Relaxed structures: ZnSn4

One point defect at a time was put into ZnSn4: Sn vacancy; Ar interstitial. The perfect cell has 30 atoms. Its lattice was held, and the atoms relaxed.

ZnSn4 (C2/c), relaxed in PBEsol:
{"group": "C2/c", "cell": {"a": 6.408, "b": 11.756, "c": 6.555, "beta": 90.0}, "sites": [["Sn", "8f", 0.1628, 0.3811, 0.9231], ["Sn", "8f", 0.1641, 0.1183, 0.5787], ["Zn", "4e", 0, 0.2489, 0.25]]}

ZnSn4 (C2/c), relaxed in r2SCAN:
{"group": "C2/c", "cell": {"a": 6.422, "b": 12.005, "c": 6.57, "beta": 90.0}, "sites": [["Sn", "8f", 0.1673, 0.1184, 0.5759], ["Sn", "8f", 0.1691, 0.3834, 0.922], ["Zn", "4e", 0, 0.2514, 0.25]]}

A neutral Sn vacancy in ZnSn4 (C2/c), 30-atom cell, relaxed in PBEsol:
29
Lattice="-6.4075 0 6.5549 3.2038 -5.878 6.5549 3.2038 5.878 6.5549" pbc="T T T"
Zn -0.051 0.017 3.195
Sn 2.113 1.343 4.375
Sn 2.041 -4.033 5.305
Sn -1.012 1.448 5.428
Zn -3.226 0.04 6.593
Sn -1.004 -1.578 7.61
Sn 1.04 1.461 7.721
Sn 2.142 4.303 7.653
Sn 1.054 -4.305 8.575
Sn 2.143 -1.512 8.664
Sn -2.164 1.584 8.719
Sn -4.23 -1.446 8.776
Sn -0.984 4.398 8.797
Zn -0.134 -0.104 9.876
Sn -1.015 -4.335 10.936
Sn 2.142 1.498 10.92
Sn 4.318 -1.629 10.956
Sn -2.32 -1.612 11.117
Sn 1.206 4.332 11.067
Sn 1.072 -1.598 11.949
Sn -1.019 1.553 11.964
Sn -2.099 4.356 12.024
Zn 3.219 -0.025 13.048
Zn -3.176 0.035 13.152
Sn -2.247 -4.28 14.121
Sn -0.977 -1.533 14.294
Sn 1.037 1.501 14.253
Sn -2.103 1.62 15.235
Zn -0.019 0.039 16.489

A neutral Ar interstitial in ZnSn4 (C2/c), 30-atom cell, relaxed in PBEsol:
31
Lattice="-6.4075 0 6.5549 3.2038 -5.878 6.5549 3.2038 5.878 6.5549" pbc="T T T"
Zn -0.167 -0.682 3.674
Sn 1.887 0.92 4.304
Sn -1.072 1.09 5.978
Sn 0.855 -1.884 6.226
Zn 3.096 -0.263 6.559
Sn 1.669 2.388 7.009
Sn 3.295 -3.62 7.072
Sn -4.96 -0.807 7.795
Sn 1.495 5.339 7.872
Sn -1.136 -1.139 8.291
Sn -2.961 1.465 8.316
Sn -0.974 -4.329 8.556
Sn -1.186 4.1 8.778
Sn 1.902 -0.537 9.08
Zn -0.016 1.559 9.081
Sn 1.858 -3.825 9.623
Sn 2.657 2.438 10.123
Ar -3.342 -2.333 10.408
Sn 4.301 -2.054 10.358
Sn 0.012 -1.903 11.244
Sn 0.568 4.417 11.308
Sn -1.405 1.019 11.404
Sn -1.127 -4.852 11.705
Sn 4.645 0.736 11.723
Sn -2.558 3.86 11.704
Sn 1.523 0.674 12.325
Zn 2.581 -1.913 12.555
Zn 0.184 3.014 13.566
Sn -0.949 -1.575 14.134
Sn -1.718 1.449 14.651
Zn 0.102 0.064 16.31
